Cubic UFe4Al from first principles

UFe4Al was built from UNi4Al (F-43m) by replacing Ni by Fe.

How was it computed?
VASP relaxed the cell in PBEsol, with PBE PAW potentials (Al, Fe, U), a 450 eV cutoff, Gaussian smearing of 0.1 eV. A copy was also relaxed with the machine-learned potential MACE-MPA-0.

Computing times, on virtual CPUs of a shared AMD EPYC server
Method | k-points | One run
PBEsol (VASP) | 9×9×9 | 2.4 min on 2 CPUs
r2SCAN (VASP) | 9×9×9 | 13 min on 6 CPUs
rMS-RPBEl (VASP) | 9×9×9 | 6 min on 6 CPUs
MACE-MPA-0 | n/a | under 1 s on 1 CPU
One run is the wall time to compute the 6-atom cell from scratch, at fixed geometry with those k-points, plus any analysis of its bands, orbitals and charges, which differs between methods.

Several 5f metals to which DFT gives moments, such as δ-Pu and UAl2, really have no magnetic order. Spin-orbit coupling is strong in a 5f shell, and a method leaves it out unless its name or settings say otherwise. PBEsol: Without a Hubbard U, the 5f levels lie too near the Fermi level, and PBEsol's volumes for magnetic 5f compounds are typically 4 to 5% below the measured ones. Bulk UFe4Al was computed with parallel spins. At its relaxed geometry under PBEsol, one antiparallel start ends about 45 meV per magnetic atom higher, and no other order was tried.

Where are the atoms?
The crystal is cubic, F-43m (No. 216), with a = 6.799 Å. Its sites are Al 4c (1/4, 1/4, 1/4); Fe 16e (0.123, 0.123, 0.877); U 4b (0, 0, 1/2).

What does the calculation predict?
Property | Method and value
Formation energy (eV/atom) | MACE-MPA-0 gives −0.056
Volume per atom (Å³) | MACE-MPA-0 gives 14.07
Bulk modulus (GPa) | MACE-MPA-0 gives 135

The hybrid HSE06 in our DFT code has no result, as its electronic state failed the program's own checks. The hybrid HISS in our DFT code has no result, as its electronic state failed the program's own checks.

What is known of its stability?
At 0 K, PBEsol in our DFT code finds it unstable, with imaginary vibration at the zone centre (down to 59i cm⁻¹).